Relaxed structures: LiMnF3

The crystal structure of LiMnF3 was changed from Pccn to R-3, R-3c or P6322. The composition was held, and the atoms and the lattice relaxed within each structure's symmetry.

LiMnF3 (Pccn), spin-polarized, relaxed in PBE (VASP):
{"group": "Pccn", "cell": {"a": 5.003, "b": 8.838, "c": 10.708}, "sites": [["F", "4c", 0.25, 0.25, 0.2281], ["F", "4d", 0.25, 0.75, 0.4584], ["F", "8e", 0.1953, 0.098, 0.9566], ["F", "8e", 0.2223, 0.5877, 0.1959], ["Li", "8e", 0.0042, 0.2143, 0.4009], ["Mn", "8e", 0.0046, 0.0868, 0.1385]]}

LiMnF3 (R-3), spin-polarized, not the ground state, relaxed in PBE (VASP):
{"group": "R-3", "cell": {"a": 5.33, "c": 14.135}, "sites": [["F", "18f", 0.0092, 0.3084, 0.7504], ["Li", "6c", 0, 0, 0.1442], ["Mn", "6c", 0, 0, 0.3561]]}

LiMnF3 (R-3c), spin-polarized, not the ground state, relaxed in PBE (VASP):
{"group": "R-3c", "cell": {"a": 5.358, "c": 14.735}, "sites": [["F", "18e", 0, 0.3443, 0.75], ["Li", "6a", 0, 0, 0.25], ["Mn", "6b", 0, 0, 0]]}

LiMnF3 (P6322), spin-polarized, not the ground state, relaxed in PBE (VASP):
{"group": "P6_322", "cell": {"a": 5.178, "c": 4.843}, "sites": [["F", "6g", 0, 0.3104, 0.5], ["Li", "2b", 0, 0, 0.25], ["Mn", "2d", "1/3", "2/3", 0.75]]}
